Relaxed structures: Fe3Ir

Biaxial strain was applied to Fe3Ir in the (0001) plane. Positive strain is tensile. The atoms and the rest of the lattice relaxed, so that the only stress is the imposed one.

Fe3Ir (P63/mmc), relaxed in PBEsol (VASP):
{"group": "P6_3/mmc", "cell": {"a": 5.044, "c": 3.963}, "sites": [["Fe", "6h", 0.1596, 0.3192, 0.25], ["Ir", "2d", "1/3", "2/3", 0.75]]}

Fe3Ir (P63/mmc), -1.5% biaxial strain in the (0001) plane, relaxed in r2SCAN (VASP):
{"group": "P6_3/mmc", "cell": {"a": 4.989, "c": 4.007}, "sites": [["Fe", "6h", 0.1599, 0.3197, 0.25], ["Ir", "2d", "1/3", "2/3", 0.75]]}

Fe3Ir (P63/mmc), -1.5% biaxial strain in the (0001) plane, relaxed in PBEsol (VASP):
{"group": "P6_3/mmc", "cell": {"a": 4.968, "c": 3.995}, "sites": [["Fe", "6h", 0.1603, 0.3206, 0.25], ["Ir", "2d", "1/3", "2/3", 0.75]]}

Fe3Ir (P63/mmc), +1.5% biaxial strain in the (0001) plane, relaxed in r2SCAN (VASP):
{"group": "P6_3/mmc", "cell": {"a": 5.141, "c": 3.942}, "sites": [["Fe", "6h", 0.1583, 0.3165, 0.25], ["Ir", "2d", "1/3", "2/3", 0.75]]}

Fe3Ir (P63/mmc), +1.5% biaxial strain in the (0001) plane, relaxed in PBEsol (VASP):
{"group": "P6_3/mmc", "cell": {"a": 5.12, "c": 3.931}, "sites": [["Fe", "6h", 0.1588, 0.3177, 0.25], ["Ir", "2d", "1/3", "2/3", 0.75]]}

Fe3Ir (P63/mmc), +3% biaxial strain in the (0001) plane, relaxed in r2SCAN (VASP):
{"group": "P6_3/mmc", "cell": {"a": 5.217, "c": 3.909}, "sites": [["Fe", "6h", 0.1574, 0.3148, 0.25], ["Ir", "2d", "1/3", "2/3", 0.75]]}

Fe3Ir (P63/mmc), +3% biaxial strain in the (0001) plane, relaxed in PBEsol (VASP):
{"group": "P6_3/mmc", "cell": {"a": 5.195, "c": 3.899}, "sites": [["Fe", "6h", 0.158, 0.316, 0.25], ["Ir", "2d", "1/3", "2/3", 0.75]]}

Fe3Ir (P63/mmc), +3% biaxial strain in the (0001) plane, other dimensions held, relaxed in r2SCAN (VASP):
{"group": "P6_3/mmc", "cell": {"a": 5.217, "c": 3.974}, "sites": [["Fe", "6h", 0.1578, 0.3155, 0.25], ["Ir", "2d", "1/3", "2/3", 0.75]]}

Fe3Ir (P63/mmc), +3% biaxial strain in the (0001) plane, other dimensions held, relaxed in PBEsol (VASP):
{"group": "P6_3/mmc", "cell": {"a": 5.195, "c": 3.963}, "sites": [["Fe", "6h", 0.1584, 0.3168, 0.25], ["Ir", "2d", "1/3", "2/3", 0.75]]}
